Relaxed structures: Sr2Ca2Mg2AsP3

In Sr2Ca2Mg2AsP3, a fraction x of the P atoms was replaced by Sb. Every composition used one cell of 10 atoms with 3 of these sites, and the atoms and the lattice relaxed.

Sr2Ca2Mg2AsP3 (Cm), relaxed in LDA (VASP):
{"group": "Cm", "cell": {"a": 16.519, "b": 4.241, "c": 6.772, "beta": 90.16}, "sites": [["As", "2a", 0.1716, 0, 0.9489], ["Ca", "2a", 0.0262, 0, 0.1825], ["Ca", "2a", 0.4715, 0.5, 0.6793], ["Mg", "2a", 0.0948, 0.5, 0.8433], ["Mg", "2a", 0.4031, 0, 0.3449], ["P", "2a", 0.0561, 0.5, 0.4708], ["P", "2a", 0.3309, 0.5, 0.4408], ["P", "2a", 0.443, 0, 0.9702], ["Sr", "2a", 0.199, 0, 0.481], ["Sr", "2a", 0.3039, 0.5, 0.9852]]}

Sr2Ca2Mg2AsP3 (Cm), relaxed in SOGGA (VASP):
{"group": "Cm", "cell": {"a": 16.649, "b": 4.278, "c": 6.841, "beta": 90.18}, "sites": [["As", "2a", 0.3284, 0.5, 0.0515], ["Ca", "2a", 0.0285, 0, 0.3209], ["Ca", "2a", 0.474, 0.5, 0.8175], ["Mg", "2a", 0.097, 0.5, 0.6554], ["Mg", "2a", 0.4052, 0, 0.1569], ["P", "2a", 0.0572, 0.5, 0.0299], ["P", "2a", 0.169, 0, 0.5604], ["P", "2a", 0.4437, 0, 0.5293], ["Sr", "2a", 0.1962, 0, 0.0133], ["Sr", "2a", 0.3007, 0.5, 0.5178]]}

Sr2Ca2Mg2AsP3 (Cm), relaxed in r2SCAN+D3(BJ) (our DFT code):
{"group": "Cm", "cell": {"a": 16.709, "b": 4.285, "c": 6.897, "beta": 90.13}, "sites": [["As", "2a", 0.3298, 0.5, 0.055], ["Ca", "2a", 0.0291, 0, 0.3195], ["Ca", "2a", 0.4732, 0.5, 0.8163], ["Mg", "2a", 0.0961, 0.5, 0.6563], ["Mg", "2a", 0.4059, 0, 0.1579], ["P", "2a", 0.0568, 0.5, 0.0273], ["P", "2a", 0.1678, 0, 0.5624], ["P", "2a", 0.4441, 0, 0.5267], ["Sr", "2a", 0.1968, 0, 0.0135], ["Sr", "2a", 0.3004, 0.5, 0.5181]]}

Sr2Ca2Mg2SbAsP2 (Cm), relaxed in PBEsol (our DFT code):
{"group": "Cm", "cell": {"a": 17.219, "b": 4.382, "c": 6.884, "beta": 90.26}, "sites": [["As", "2a", 0.3308, 0.5, 0.9466], ["Ca", "2a", 0.0209, 0, 0.6875], ["Ca", "2a", 0.4745, 0.5, 0.1792], ["Mg", "2a", 0.0902, 0.5, 0.3402], ["Mg", "2a", 0.4036, 0, 0.8465], ["P", "2a", 0.0532, 0.5, 0.9716], ["P", "2a", 0.4442, 0, 0.4718], ["Sb", "2a", 0.1741, 0, 0.4598], ["Sr", "2a", 0.1965, 0, 0.9697], ["Sr", "2a", 0.312, 0.5, 0.4742]]}

Sr2Ca2Mg2SbAsP2 (Cm), relaxed in r2SCAN (our DFT code):
{"group": "Cm", "cell": {"a": 17.365, "b": 4.416, "c": 6.984, "beta": 90.22}, "sites": [["As", "2a", 0.3327, 0.5, 0.9425], ["Ca", "2a", 0.0213, 0, 0.689], ["Ca", "2a", 0.4738, 0.5, 0.1804], ["Mg", "2a", 0.0892, 0.5, 0.3392], ["Mg", "2a", 0.4047, 0, 0.8455], ["P", "2a", 0.0526, 0.5, 0.9749], ["P", "2a", 0.4446, 0, 0.4748], ["Sb", "2a", 0.1725, 0, 0.4557], ["Sr", "2a", 0.1973, 0, 0.9688], ["Sr", "2a", 0.3113, 0.5, 0.4761]]}

Sr2Ca2Mg2SbAsP2 (Cm), relaxed in LDA (VASP):
{"group": "Cm", "cell": {"a": 17.042, "b": 4.343, "c": 6.797, "beta": 90.24}, "sites": [["As", "2a", 0.3307, 0.5, 0.9478], ["Ca", "2a", 0.0206, 0, 0.6878], ["Ca", "2a", 0.4748, 0.5, 0.1795], ["Mg", "2a", 0.0901, 0.5, 0.3406], ["Mg", "2a", 0.4035, 0, 0.8471], ["P", "2a", 0.0532, 0.5, 0.9708], ["P", "2a", 0.4442, 0, 0.4713], ["Sb", "2a", 0.1743, 0, 0.4607], ["Sr", "2a", 0.1963, 0, 0.9691], ["Sr", "2a", 0.3123, 0.5, 0.4722]]}

Sr2Ca2Mg2SbAsP2 (Cm), relaxed in SOGGA (VASP):
{"group": "Cm", "cell": {"a": 17.194, "b": 4.382, "c": 6.858, "beta": 90.27}, "sites": [["As", "2a", 0.3306, 0.5, 0.9474], ["Ca", "2a", 0.0203, 0, 0.6876], ["Ca", "2a", 0.4751, 0.5, 0.1793], ["Mg", "2a", 0.0902, 0.5, 0.3407], ["Mg", "2a", 0.4034, 0, 0.847], ["P", "2a", 0.0534, 0.5, 0.9706], ["P", "2a", 0.444, 0, 0.4709], ["Sb", "2a", 0.1744, 0, 0.461], ["Sr", "2a", 0.1963, 0, 0.9698], ["Sr", "2a", 0.3122, 0.5, 0.4728]]}

Sr2Ca2Mg2SbAsP2 (Cm), relaxed in r2SCAN+D3(BJ) (our DFT code):
{"group": "Cm", "cell": {"a": 17.252, "b": 4.394, "c": 6.913, "beta": 90.22}, "sites": [["As", "2a", 0.3323, 0.5, 0.9444], ["Ca", "2a", 0.0209, 0, 0.6895], ["Ca", "2a", 0.4744, 0.5, 0.181], ["Mg", "2a", 0.0895, 0.5, 0.34], ["Mg", "2a", 0.4043, 0, 0.8465], ["P", "2a", 0.053, 0.5, 0.9737], ["P", "2a", 0.4443, 0, 0.4739], ["Sb", "2a", 0.1729, 0, 0.457], ["Sr", "2a", 0.1971, 0, 0.968], ["Sr", "2a", 0.3114, 0.5, 0.473]]}

Sr2Ca2Mg2SbAsP2 (Cm), relaxed in HISS (our DFT code):
{"group": "Cm", "cell": {"a": 17.346, "b": 4.405, "c": 6.989, "beta": 90.25}, "sites": [["As", "2a", 0.3328, 0.5, 0.9412], ["Ca", "2a", 0.0215, 0, 0.6894], ["Ca", "2a", 0.4736, 0.5, 0.1807], ["Mg", "2a", 0.0892, 0.5, 0.3389], ["Mg", "2a", 0.4048, 0, 0.8449], ["P", "2a", 0.0525, 0.5, 0.9755], ["P", "2a", 0.4446, 0, 0.4751], ["Sb", "2a", 0.1725, 0, 0.4549], ["Sr", "2a", 0.1975, 0, 0.9691], ["Sr", "2a", 0.3112, 0.5, 0.4774]]}

Sr2Ca2Mg2Sb2AsP (Cm), relaxed in PBEsol (our DFT code):
{"group": "Cm", "cell": {"a": 17.435, "b": 4.503, "c": 7.071, "beta": 90.95}, "sites": [["As", "2a", 0.3306, 0.5, 0.9467], ["Ca", "2a", 0.025, 0, 0.6925], ["Ca", "2a", 0.4768, 0.5, 0.169], ["Mg", "2a", 0.095, 0.5, 0.3262], ["Mg", "2a", 0.403, 0, 0.8634], ["P", "2a", 0.0543, 0.5, 0.9683], ["Sb", "2a", 0.1719, 0, 0.4541], ["Sb", "2a", 0.4387, 0, 0.4623], ["Sr", "2a", 0.2004, 0, 0.9759], ["Sr", "2a", 0.3042, 0.5, 0.4886]]}

Sr2Ca2Mg2Sb2AsP (Cm), relaxed in r2SCAN (our DFT code):
{"group": "Cm", "cell": {"a": 17.589, "b": 4.528, "c": 7.212, "beta": 90.93}, "sites": [["As", "2a", 0.3323, 0.5, 0.9415], ["Ca", "2a", 0.0262, 0, 0.6936], ["Ca", "2a", 0.475, 0.5, 0.1699], ["Mg", "2a", 0.0938, 0.5, 0.3243], ["Mg", "2a", 0.4042, 0, 0.8601], ["P", "2a", 0.0537, 0.5, 0.9721], ["Sb", "2a", 0.1705, 0, 0.4489], ["Sb", "2a", 0.4394, 0, 0.4657], ["Sr", "2a", 0.2013, 0, 0.978], ["Sr", "2a", 0.3036, 0.5, 0.4929]]}

Sr2Ca2Mg2Sb2AsP (Cm), relaxed in r2SCAN+D3(BJ) (our DFT code):
{"group": "Cm", "cell": {"a": 17.488, "b": 4.51, "c": 7.113, "beta": 90.9}, "sites": [["As", "2a", 0.3319, 0.5, 0.9446], ["Ca", "2a", 0.0254, 0, 0.6942], ["Ca", "2a", 0.4762, 0.5, 0.1706], ["Mg", "2a", 0.0943, 0.5, 0.3258], ["Mg", "2a", 0.4036, 0, 0.8626], ["P", "2a", 0.0542, 0.5, 0.9708], ["Sb", "2a", 0.1708, 0, 0.4513], ["Sb", "2a", 0.4391, 0, 0.465], ["Sr", "2a", 0.2007, 0, 0.9746], ["Sr", "2a", 0.3038, 0.5, 0.4876]]}

Sr2Ca2Mg2Sb2AsP (Cm), relaxed in HISS (our DFT code):
{"group": "Cm", "cell": {"a": 17.565, "b": 4.518, "c": 7.234, "beta": 90.96}, "sites": [["As", "2a", 0.3324, 0.5, 0.9394], ["Ca", "2a", 0.0267, 0, 0.694], ["Ca", "2a", 0.4745, 0.5, 0.17], ["Mg", "2a", 0.0936, 0.5, 0.3235], ["Mg", "2a", 0.4044, 0, 0.8592], ["P", "2a", 0.0534, 0.5, 0.9729], ["Sb", "2a", 0.1704, 0, 0.4471], ["Sb", "2a", 0.4393, 0, 0.4662], ["Sr", "2a", 0.2019, 0, 0.9798], ["Sr", "2a", 0.3034, 0.5, 0.495]]}

Sr2Ca2Mg2Sb3As (Cm), relaxed in PBEsol (our DFT code):
{"group": "Cm", "cell": {"a": 17.528, "b": 4.595, "c": 7.35, "beta": 90.53}, "sites": [["As", "2a", 0.3327, 0.5, 0.9343], ["Ca", "2a", 0.0233, 0, 0.6777], ["Ca", "2a", 0.4699, 0.5, 0.1699], ["Mg", "2a", 0.0951, 0.5, 0.3452], ["Mg", "2a", 0.4008, 0, 0.8471], ["Sb", "2a", 0.0627, 0.5, 0.9607], ["Sb", "2a", 0.1726, 0, 0.4535], ["Sb", "2a", 0.4358, 0, 0.4579], ["Sr", "2a", 0.2065, 0, 0.9918], ["Sr", "2a", 0.3008, 0.5, 0.5089]]}

Sr2Ca2Mg2Sb3As (Cm), relaxed in r2SCAN (our DFT code):
{"group": "Cm", "cell": {"a": 17.685, "b": 4.609, "c": 7.54, "beta": 90.34}, "sites": [["As", "2a", 0.3341, 0.5, 0.9296], ["Ca", "2a", 0.0258, 0, 0.6783], ["Ca", "2a", 0.4672, 0.5, 0.1705], ["Mg", "2a", 0.094, 0.5, 0.3409], ["Mg", "2a", 0.4019, 0, 0.8439], ["Sb", "2a", 0.0615, 0.5, 0.9647], ["Sb", "2a", 0.1715, 0, 0.4456], ["Sb", "2a", 0.4369, 0, 0.4624], ["Sr", "2a", 0.2071, 0, 0.9961], ["Sr", "2a", 0.3, 0.5, 0.5149]]}

Sr2Ca2Mg2Sb3As (Cm), relaxed in SOGGA (VASP):
{"group": "Cm", "cell": {"a": 17.511, "b": 4.612, "c": 7.267, "beta": 90.65}, "sites": [["As", "2a", 0.333, 0.5, 0.936], ["Ca", "2a", 0.0211, 0, 0.6782], ["Ca", "2a", 0.4721, 0.5, 0.1703], ["Mg", "2a", 0.0953, 0.5, 0.3485], ["Mg", "2a", 0.4004, 0, 0.8498], ["Sb", "2a", 0.0635, 0.5, 0.9589], ["Sb", "2a", 0.1724, 0, 0.4577], ["Sb", "2a", 0.4351, 0, 0.4556], ["Sr", "2a", 0.2062, 0, 0.9883], ["Sr", "2a", 0.301, 0.5, 0.5036]]}

Sr2Ca2Mg2Sb3As (Cm), relaxed in r2SCAN+D3(BJ) (our DFT code):
{"group": "Cm", "cell": {"a": 17.597, "b": 4.595, "c": 7.414, "beta": 90.43}, "sites": [["As", "2a", 0.3337, 0.5, 0.9321], ["Ca", "2a", 0.0243, 0, 0.679], ["Ca", "2a", 0.4687, 0.5, 0.1711], ["Mg", "2a", 0.0946, 0.5, 0.3435], ["Mg", "2a", 0.4013, 0, 0.8462], ["Sb", "2a", 0.062, 0.5, 0.9635], ["Sb", "2a", 0.1717, 0, 0.4499], ["Sb", "2a", 0.4365, 0, 0.4609], ["Sr", "2a", 0.2066, 0, 0.9915], ["Sr", "2a", 0.3005, 0.5, 0.5092]]}

Sr2Ca2Mg2Sb3As (Cm), relaxed in HISS (our DFT code):
{"group": "Cm", "cell": {"a": 17.648, "b": 4.598, "c": 7.583, "beta": 90.3}, "sites": [["As", "2a", 0.3342, 0.5, 0.9275], ["Ca", "2a", 0.0266, 0, 0.6784], ["Ca", "2a", 0.4663, 0.5, 0.1707], ["Mg", "2a", 0.0939, 0.5, 0.3398], ["Mg", "2a", 0.4022, 0, 0.8427], ["Sb", "2a", 0.0614, 0.5, 0.9655], ["Sb", "2a", 0.1715, 0, 0.4425], ["Sb", "2a", 0.4369, 0, 0.4634], ["Sr", "2a", 0.2075, 0, 0.9987], ["Sr", "2a", 0.2996, 0.5, 0.5178]]}
